Magnetic moments of Ni2P2O7 (P21/c)

The starting structure is Materials Project mp-554705.

VASP relaxed the atoms and the lattice in PBE+U, with PBE PAW potentials (O, P, Ni_pv), a 520 eV cutoff, Gaussian smearing of 0.05 eV, U = 6.2 eV on Ni d and 5×2×4 k-points along the computed cell's own vectors. r2SCAN was run once at that geometry, with no U, from the same starting spins. The spins are collinear and spin–orbit coupling is left out, so no moment has an orbital part. An atom's moment is the part within a sphere round it, so the atoms' moments needn't add up to the cell's. In a test, such moments on V to Ni lay typically 0.2 to 0.4 μB from measured ordered moments. In a test, a search of spin orders like the one below ended with antiparallel spins for three in four known antiferromagnets, and with parallel ones for seven in eight ferromagnets.

Computing times, on virtual CPUs of a shared Intel Xeon server
Method | k-points | Work | Runs | Total CPU time
PBE+U (VASP) | 5×2×4 | 1 cell of 22 atoms, relaxed | 6 | 1.8 h
r2SCAN (VASP) | 5×2×4 | 1 cell of 22 atoms, fixed geometry | 1 | 29 min
A total includes any relaxation, mostly from another method's geometry, and further runs for band edges, spin states, other properties or references, whose cells and meshes can differ.

The PBE+U formation energy is against the pure elements, each relaxed by the same method but with no U on Ni. It includes the fitted corrections of Wang et al. (2021) that the Materials Project uses: −0.687 eV for each O and −2.541 eV for each Ni. In a test on known compounds, such values lay typically 0.05 eV per atom from measured enthalpies, and over 0.18 in one case of ten. It doesn't show whether the crystal is stable against other compounds.

The crystal is monoclinic (P21/c). Its 22-atom cell in extended XYZ format, in Å:
22
Lattice="4.5167 0 -0.0088 0 10.001 0 -0.6793 0 5.2231" pbc="T T T"
O 1.919 0 2.607
O 2.258 5 -0.004
O -0.108 6.798 5.033
O 3.945 3.203 0.181
O 0.232 8.203 2.421
O 3.606 1.798 2.793
O 1.226 2.971 3.847
O 1.566 2.03 1.236
O 2.272 7.971 3.978
O 2.611 7.03 1.367
O 3.13 4.59 3.284
O 3.469 0.411 0.672
O 0.708 5.411 1.93
O 0.368 9.59 4.542
P 1.51 6.114 0.819
P 2.667 1.113 1.784
P 1.17 8.888 3.431
P 2.328 3.887 4.395
Ni 0.152 3.433 2.172
Ni -0.187 1.567 4.783
Ni 3.685 6.568 3.043
Ni 4.025 8.433 0.431

Spin moments in μB, in the same order of atoms:
PBE+U: 0.00 0.00 −0.04 0.04 −0.04 0.04 0.04 0.04 −0.04 −0.04 0.01 0.01 −0.01 −0.01 0.00 0.00 0.00 0.00 1.82 1.82 −1.82 −1.82
r2SCAN: 0.00 0.00 −0.06 0.06 −0.06 0.06 0.07 0.07 −0.07 −0.07 0.01 0.01 −0.01 −0.01 −0.01 0.01 −0.01 0.01 1.73 1.73 −1.73 −1.73

Net spin moment of the 22-atom cell: PBE+U gives 0.00 μB, r2SCAN gives 0.00 μB
Formation energy: PBE+U gives −2.241 eV/atom
Volume: PBE+U gives 10.72 Å³ per atom

In PBE+U the state given has antiparallel spins that cancel, and a gap at the computed k-points. Its spins started with sizes of 3 μB on Ni. The crystal was first relaxed from a start with parallel spins, and two other patterns of signs were then tried at that geometry. The lower lay 2 meV per atom of Ni below the first state, so it was relaxed in its turn and is the one given. The first had parallel spins, with a net moment of 8.00 μB for this cell. So small a difference leaves the true order open. The relaxation kept the symmetry of the atoms and their starting spins. Any distortions of under 0.02 Å were then averaged out.